Relaxed structures: CaPdAu

In CaPdAu, one Au atom in 12 was replaced by Cu or Cd. All runs used one cell of 36 atoms, in which the atoms and the lattice relaxed.

CaPdAu (C2/m), relaxed in HSE06:
{"group": "C2/m", "cell": {"a": 9.625, "b": 5.524, "c": 5.604, "beta": 125.56}, "sites": [["Au", "4f", 0.25, 0.25, 0.5], ["Ca", "4i", 0.1262, 0.5, 0.8761], ["Pd", "2a", 0, 0, 0], ["Pd", "2c", 0, 0, 0.5]]}

CaPdAu (C2/m), relaxed in HSE12s:
{"group": "C2/m", "cell": {"a": 9.638, "b": 5.524, "c": 5.616, "beta": 125.58}, "sites": [["Au", "4f", 0.25, 0.25, 0.5], ["Ca", "4i", 0.1261, 0.5, 0.8759], ["Pd", "2a", 0, 0, 0], ["Pd", "2c", 0, 0, 0.5]]}

Cu substituting for Au in CaPdAu (C2/m), 1 in 12, relaxed in r2SCAN:
36
Lattice="0.0415 -5.5527 -7.766 -0.0421 -5.5456 7.761 -8.2491 2.7759 3.9271" pbc="T T T"
Au -1.227 -4.164 -5.758
Pd -2.701 -5.556 -3.867
Pd -2.722 -2.776 -3.868
Pd -8.12 -2.764 -3.78
Ca -5.485 -4.166 -2.885
Ca 0.002 -4.165 -2.888
Au -1.356 -6.974 -1.905
Au -4.101 -6.936 -1.922
Cu -6.847 -1.389 -1.905
Ca -2.751 -4.158 -0.975
Ca -8.214 -4.165 -0.934
Pd -0.002 -5.553 0.002
Pd -5.484 -5.546 0.022
Pd -5.585 -2.763 -0.042
Pd -0.011 -2.77 -0.004
Ca -2.735 -6.941 0.999
Ca -2.754 -1.385 0.99
Au -1.386 -4.162 1.946
Au -4.13 -4.124 1.929
Au -4.084 1.355 1.925
Au -6.868 -4.161 1.976
Au -6.867 1.388 1.978
Ca -5.488 -6.934 2.912
Ca -5.497 -1.384 2.921
Pd -2.785 -5.543 3.891
Pd -2.764 -2.773 3.895
Pd -8.15 -5.56 3.993
Ca -5.521 -4.157 4.885
Ca -0.03 -4.162 4.869
Au -4.259 -6.935 5.782
Au -1.443 -6.901 5.865
Au -6.888 -1.385 5.859
Ca -8.251 -4.157 6.837
Ca -2.773 -4.161 6.801
Pd -5.615 -5.559 7.731
Pd -5.517 -2.776 7.794

Cu substituting for Au in CaPdAu (C2/m), 1 in 12, relaxed in PBEsol:
36
Lattice="0.0378 -5.5098 -7.7045 -0.0386 -5.5019 7.6988 -8.175 2.7543 3.8925" pbc="T T T"
Au -1.228 -4.132 -5.719
Pd -2.679 -5.512 -3.837
Pd -2.7 -2.755 -3.839
Pd -8.059 -2.743 -3.758
Ca -5.435 -4.133 -2.862
Ca 0.004 -4.133 -2.867
Au -4.065 -6.883 -1.908
Au -1.345 -6.916 -1.893
Cu -6.787 -1.378 -1.893
Ca -2.725 -4.125 -0.969
Ca -8.145 -4.132 -0.933
Pd -5.438 -5.502 0.019
Pd -0.001 -5.51 0.002
Pd -5.528 -2.742 -0.039
Pd -0.01 -2.748 -0.004
Ca -2.713 -6.887 0.99
Ca -2.731 -1.374 0.98
Au -4.094 -4.096 1.914
Au -1.373 -4.129 1.929
Au -4.053 1.348 1.914
Au -6.807 -4.129 1.957
Au -6.806 1.377 1.96
Ca -5.442 -6.88 2.888
Ca -5.449 -1.373 2.896
Pd -2.759 -5.5 3.859
Pd -2.738 -2.751 3.863
Pd -8.086 -5.516 3.952
Ca -5.469 -4.126 4.847
Ca -0.027 -4.129 4.829
Au -4.21 -6.88 5.74
Au -1.423 -6.85 5.811
Au -6.826 -1.374 5.809
Ca -2.745 -4.128 6.745
Ca -8.178 -4.125 6.775
Pd -5.554 -5.515 7.672
Pd -5.466 -2.754 7.729

Cu substituting for Au in CaPdAu (C2/m), 1 in 12, relaxed in HSE06:
36
Lattice="0.0384 -5.6101 -7.8173 -0.0385 -5.6002 7.8102 -8.2517 2.805 3.9493" pbc="T T T"
Au -1.246 -4.208 -5.809
Pd -2.704 -5.612 -3.895
Pd -2.725 -2.805 -3.895
Pd -8.138 -2.793 -3.816
Ca -5.486 -4.21 -2.91
Ca 0.001 -4.208 -2.913
Au -4.103 -7.007 -1.937
Au -1.356 -7.038 -1.924
Cu -6.851 -1.403 -1.92
Ca -2.751 -4.201 -0.976
Ca -8.222 -4.208 -0.941
Pd -5.488 -5.601 0.018
Pd 0 -5.609 0.002
Pd -5.577 -2.792 -0.038
Pd -0.011 -2.798 -0.005
Ca -2.738 -7.01 0.997
Ca -2.756 -1.399 0.99
Au -4.132 -4.172 1.944
Au -4.095 1.375 1.947
Au -6.87 -4.203 1.985
Au -1.385 -4.203 1.957
Au -6.87 1.402 1.988
Ca -5.489 -7.002 2.933
Ca -5.5 -1.398 2.945
Pd -2.785 -5.598 3.915
Pd -2.763 -2.8 3.919
Pd -8.163 -5.613 4.008
Ca -5.518 -4.198 4.911
Ca -0.027 -4.202 4.892
Au -4.243 -7.003 5.829
Au -1.432 -6.975 5.89
Au -6.889 -1.398 5.893
Ca -2.771 -4.201 6.847
Ca -8.254 -4.196 6.879
Pd -5.602 -5.612 7.786
Pd -5.516 -2.802 7.842

Cu substituting for Au in CaPdAu (C2/m), 1 in 12, relaxed in HSE12s:
36
Lattice="0.0373 -5.6235 -7.8262 -0.0384 -5.6123 7.8181 -8.2548 2.811 3.9532" pbc="T T T"
Au -1.249 -4.217 -5.818
Pd -2.705 -5.625 -3.899
Pd -2.727 -2.812 -3.9
Pd -8.143 -2.801 -3.822
Ca -5.49 -4.222 -2.916
Ca -0.003 -4.218 -2.916
Au -1.358 -7.055 -1.926
Au -4.106 -7.023 -1.94
Cu -6.854 -1.407 -1.923
Ca -2.754 -4.21 -0.976
Ca -8.226 -4.22 -0.94
Pd -5.491 -5.615 0.017
Pd -0.001 -5.621 0.001
Pd -5.58 -2.8 -0.039
Pd -0.012 -2.804 -0.005
Ca -2.738 -7.026 0.995
Ca -2.756 -1.403 0.99
Au -4.134 -4.181 1.945
Au -6.873 -4.213 1.986
Au -1.386 -4.213 1.959
Au -6.873 1.405 1.99
Au -4.097 1.378 1.95
Ca -5.489 -7.018 2.934
Ca -5.502 -1.402 2.948
Pd -2.787 -5.611 3.918
Pd -2.765 -2.806 3.922
Pd -8.166 -5.626 4.011
Ca -5.52 -4.206 4.912
Ca -0.027 -4.211 4.897
Au -4.243 -7.019 5.837
Au -1.432 -6.991 5.894
Au -6.892 -1.401 5.899
Ca -8.257 -4.204 6.888
Ca -2.773 -4.21 6.855
Pd -5.604 -5.625 7.793
Pd -5.518 -2.809 7.85

Cd substituting for Au in CaPdAu (C2/m), 1 in 12, relaxed in r2SCAN:
36
Lattice="0.0284 -5.5832 -7.7805 -0.0292 -5.5688 7.7701 -8.3159 2.7911 3.9207" pbc="T T T"
Au -1.352 -4.19 -5.808
Ca 0.005 -7.031 -4.852
Pd -2.758 -5.583 -3.88
Pd -2.753 -2.792 -3.88
Pd -8.26 -2.805 -3.841
Ca -5.514 -4.243 -2.918
Ca -0.056 -4.187 -2.846
Au -1.381 -6.98 -1.936
Cd -6.911 -1.396 -1.92
Au -1.382 -1.388 -1.93
Ca -2.8 -4.175 -0.962
Pd -5.531 -5.579 0.014
Pd -0.004 -5.574 -0.004
Pd -5.564 -2.799 -0.001
Pd -0.004 -2.791 -0.004
Ca -2.736 -6.977 0.972
Ca -2.764 -1.386 0.996
Au -4.154 -4.172 1.945
Au -1.39 -4.177 1.947
Au -6.926 -4.181 1.965
Au -6.925 1.395 1.97
Au -4.153 1.388 1.95
Ca -5.479 -6.965 2.856
Ca -0.021 -6.909 2.928
Ca -5.548 -1.393 2.877
Pd -8.288 -5.562 3.932
Pd -2.777 -5.569 3.89
Pd -2.782 -2.785 3.895
Ca -5.541 -4.121 4.862
Au -4.183 -6.962 5.818
Au -4.174 -1.392 5.843
Au -6.94 -1.389 5.856
Ca -2.8 -4.183 6.794
Pd -5.591 -5.556 7.772
Pd -5.559 -2.779 7.794
Ca -8.332 -1.385 8.834

Cd substituting for Au in CaPdAu (C2/m), 1 in 12, relaxed in PBEsol:
36
Lattice="0.0244 -5.5375 -7.7209 -0.025 -5.5237 7.711 -8.2388 2.7683 3.8866" pbc="T T T"
Au -1.347 -4.156 -5.769
Ca 0 -6.97 -4.819
Pd -2.734 -5.537 -3.853
Pd -2.73 -2.769 -3.852
Pd -8.195 -2.78 -3.82
Ca -5.463 -4.205 -2.893
Ca -0.047 -4.153 -2.827
Au -1.368 -6.92 -1.924
Cd -6.849 -1.385 -1.908
Au -1.367 -1.38 -1.921
Ca -2.768 -4.142 -0.959
Pd -5.483 -5.532 0.011
Pd -0.002 -5.529 -0.003
Pd -5.506 -2.775 0
Pd -0.003 -2.767 -0.003
Ca -2.717 -6.919 0.966
Ca -2.741 -1.376 0.987
Au -6.862 -4.147 1.947
Au -4.117 -4.141 1.931
Au -1.377 -4.144 1.931
Au -4.118 1.38 1.938
Au -6.862 1.384 1.952
Ca -5.438 -6.908 2.835
Ca -0.022 -6.857 2.901
Ca -5.495 -1.382 2.86
Pd -8.218 -5.518 3.894
Pd -2.751 -5.524 3.86
Pd -2.755 -2.762 3.864
Ca -5.485 -4.091 4.826
Au -4.138 -6.906 5.777
Au -6.874 -1.378 5.807
Au -4.132 -1.38 5.798
Ca -2.769 -4.148 6.742
Pd -5.529 -5.513 7.714
Pd -5.506 -2.757 7.731
Ca -8.253 -1.374 8.755

Cd substituting for Au in CaPdAu (C2/m), 1 in 12, relaxed in HSE06:
36
Lattice="0.0316 -5.6441 -7.8289 -0.0321 -5.6267 7.8164 -8.3147 2.8217 3.9483" pbc="T T T"
Au -1.354 -4.236 -5.845
Ca 0.009 -7.109 -4.876
Pd -2.756 -5.644 -3.904
Pd -8.254 -2.836 -3.86
Pd -2.75 -2.822 -3.903
Ca -5.513 -4.291 -2.943
Ca -0.064 -4.233 -2.866
Au -1.379 -7.055 -1.949
Cd -6.908 -1.411 -1.929
Ca -2.805 -4.218 -0.958
Pd -5.529 -5.639 0.016
Pd -0.004 -5.632 -0.006
Pd -5.563 -2.828 -0.001
Pd -0.005 -2.821 -0.005
Ca -2.728 -7.053 0.968
Ca -2.761 -1.4 0.997
Au -6.924 -4.225 1.979
Au -4.154 -4.216 1.959
Au -1.39 -4.221 1.959
Au -6.924 1.411 1.985
Au -4.154 1.403 1.965
Ca -5.469 -7.038 2.876
Ca -5.547 -1.408 2.899
Ca -0.02 -6.98 2.953
Pd -2.777 -5.627 3.914
Pd -2.782 -2.813 3.919
Pd -8.285 -5.621 3.959
Ca -5.542 -4.162 4.886
Au -4.179 -7.035 5.856
Au -1.41 -7.03 5.874
Au -6.94 -1.403 5.894
Au -4.175 -1.406 5.88
Ca -2.803 -4.227 6.842
Pd -5.593 -5.613 7.818
Pd -5.56 -2.806 7.844
Ca -8.333 -1.397 8.889

Cd substituting for Au in CaPdAu (C2/m), 1 in 12, relaxed in HSE12s:
36
Lattice="0.0341 -5.659 -7.8382 -0.0342 -5.642 7.826 -8.3153 2.8294 3.9555" pbc="T T T"
Au -1.351 -4.248 -5.851
Ca 0.014 -7.13 -4.878
Pd -2.756 -5.659 -3.907
Pd -8.249 -2.843 -3.86
Pd -2.749 -2.83 -3.907
Ca -5.514 -4.305 -2.95
Ca -0.071 -4.244 -2.868
Au -1.379 -7.075 -1.95
Cd -6.907 -1.415 -1.929
Au -1.378 -1.406 -1.943
Ca -2.81 -4.228 -0.954
Pd -5.528 -5.654 0.018
Pd -0.004 -5.647 -0.006
Pd -5.566 -2.836 -0.001
Pd -0.005 -2.829 -0.005
Ca -2.722 -7.073 0.967
Ca -2.758 -1.403 0.998
Au -6.924 -4.236 1.984
Au -4.153 -4.226 1.962
Au -1.39 -4.232 1.962
Au -6.924 1.415 1.99
Au -4.154 1.406 1.967
Ca -5.461 -7.057 2.88
Ca -5.547 -1.411 2.9
Ca -0.018 -6.996 2.963
Pd -2.777 -5.642 3.919
Pd -2.783 -2.821 3.925
Pd -8.282 -5.636 3.968
Ca -5.546 -4.171 4.89
Au -4.181 -7.053 5.863
Au -6.941 -1.406 5.903
Au -4.177 -1.41 5.888
Ca -2.808 -4.239 6.852
Pd -5.599 -5.628 7.827
Pd -5.562 -2.813 7.855
Ca -8.334 -1.401 8.906
